Relaxed structures: InAlSTe2

In a sheet of InAlSTe2, a fraction x of the In atoms was replaced by Sc. Every composition used one cell of 15 atoms with 3 of these sites, and the atoms and the in-plane lattice relaxed.

A sheet of InAlSTe2, relaxed in PBE (GPAW):
15
Lattice="-5.8712 3.3897 0 0 -6.7794 0 0 0 19.6059" pbc="T T F"
Te 0 -4.52 6.27
Te -1.957 -1.13 6.27
Te -3.914 2.26 6.27
In -3.914 -2.26 8.036
In 0 -2.26 8.036
In -1.957 1.13 8.036
Te -1.957 -3.39 10.089
Te -3.914 0 10.089
Te 0 0 10.089
Al 0 -4.52 12.016
Al -1.957 -1.13 12.016
Al -3.914 2.26 12.016
S -3.914 -2.26 12.988
S 0 -2.26 12.988
S -1.957 1.13 12.988

A sheet of ScIn2Al3S3Te6, relaxed in PBE (GPAW):
15
Lattice="-5.8387 3.371 0 0 -6.7419 0 0 0 19.681" pbc="T T F"
Te -3.892 -4.391 6.47
Te -5.749 -1.175 6.47
Te -2.036 -1.175 6.47
In 0 -2.247 8.175
In -1.946 1.124 8.175
Sc -3.892 -2.247 8.314
Te -5.805 -3.352 10.303
Te -1.98 -3.352 10.303
Te -3.892 -0.039 10.303
Al -3.892 -4.482 12.239
Al -5.827 -1.13 12.239
Al -1.957 -1.13 12.239
S -3.892 -2.247 13.236
S 0 -2.247 13.208
S -1.946 1.124 13.208

A sheet of Sc2InAl3S3Te6, relaxed in PBE (GPAW):
15
Lattice="-5.8006 3.349 0 0 -6.6979 0 0 0 19.6561" pbc="T T F"
Te -0.141 -4.384 6.466
Te -1.792 -1.035 6.466
Te -3.867 2.07 6.466
In -3.867 -2.233 8.007
Sc 0 -2.233 8.28
Sc -1.934 1.116 8.28
Te -1.884 -3.377 10.274
Te -0.049 -0.028 10.274
Te -3.867 0.057 10.274
Al -0.032 -4.447 12.234
Al -1.902 -1.098 12.234
Al -3.867 2.196 12.234
S -3.867 -2.233 13.166
S 0 -2.233 13.248
S -1.934 1.116 13.248

A sheet of ScAlSTe2, relaxed in PBE (GPAW):
15
Lattice="-5.7937 3.345 0 0 -6.6899 0 0 0 19.6312" pbc="T T F"
Te 0 -4.46 6.52
Te -1.931 -1.115 6.52
Te -3.862 2.23 6.52
Sc -3.862 -2.23 8.201
Sc 0 -2.23 8.201
Sc -1.931 1.115 8.201
Te -1.931 -3.345 10.232
Te -3.862 0 10.232
Te 0 0 10.232
Al 0 -4.46 12.186
Al -1.931 -1.115 12.186
Al -3.862 2.23 12.186
S -3.862 -2.23 13.177
S 0 -2.23 13.177
S -1.931 1.115 13.177
